Crystal record: NaSmS2 (P4/mmm)

The starting structure is that of NaNdS2 (P4/mmm), with Nd replaced by Sm.

How was it computed?
We optimised the atoms and lattice with plane-wave PBE in VASP, keeping the symmetry. For comparison we relaxed it with the machine-learned potential PET-OMat-S.

Computing times, on virtual CPUs of a shared server
Method | k-points | One run
PBE (VASP) | 9×9×7 | 6.6 min on 8 CPUs
PET-OMat-S | n/a | under 1 s on 1 CPU
One run is the wall time to compute the 4-atom cell from scratch, at fixed geometry with those k-points, plus any analysis of its bands, orbitals and charges, which differs between methods.

The density of states is a broadened average over interpolated bands, and can be 20% or more from the value at the Fermi level itself. The formation energy's elemental references include the S8 molecule. PBE: Without U the 4f levels lie too near the Fermi level. The Fermi velocity is from interpolated bands, which at times puts it 10 to 20% too low. The spins were started parallel, and another order may lie lower. The k-mesh alone can make changes of about 3% in the density of states, so its trend here is hardly resolved.

Where are the atoms?
Tetragonal, P4/mmm (No. 123), with a = 4.093 Å, c = 5.584 Å
Na 1a (0, 0, 0)
S 1b (0, 0, 1/2), 1c (1/2, 1/2, 0)
Sm 1d (1/2, 1/2, 1/2)

What does the calculation predict?
Property | PBE | PET-OMat-S
Formation energy (eV/atom) | −1.572 | −1.717
Spin moment per atom (μB) | 1.25 | n/a
Volume per atom (Å³) | 23.38 | 23.06
Bulk modulus (GPa) | n/a | 60
Density of states at E_F (states/eV per atom) | 1.65 | n/a
Mean Fermi velocity (10⁵ m/s) | 0.8 | n/a

It has no band gap in PBE, and the states at the Fermi level are mainly Sm f. All-electron PW91 in the program FLEUR has no result, as it didn't converge within the allowed steps.

What has been measured?
A sample of this composition has been made, with a cell that fits R-3m (quoted by Havlák et al., 2015).

What is known of its stability?
At 0 K, PET-OMat-S finds no imaginary vibration in a supercell of 32 atoms.